Relaxed structures: VSnS4

Superlattices of VSnS4 and VSnSe4 were built with (0001) interfaces. Each has n planes of S and then n of Se, and n was varied. Each stands free: its atoms and lattice relaxed, so the two kinds of layer share one in-plane lattice. The two pure crystals are given unstrained, in the same structure.

VSnSe2S2 (P-3m1), 4 + 4 superlattice, spin-polarized, unstable to distortion according to a learned potential, relaxed in PBE+D3(BJ) (GPAW):
{"group": "P-3m1", "cell": {"a": 3.564, "c": 22.809}, "sites": [["S", "2d", "1/3", "2/3", 0.4433], ["S", "2d", "1/3", "2/3", 0.6727], ["Se", "2d", "1/3", "2/3", 0.1872], ["Se", "2d", "1/3", "2/3", 0.9356], ["Sn", "2c", 0, 0, 0.261], ["V", "1a", 0, 0, 0], ["V", "1b", 0, 0, 0.5]]}
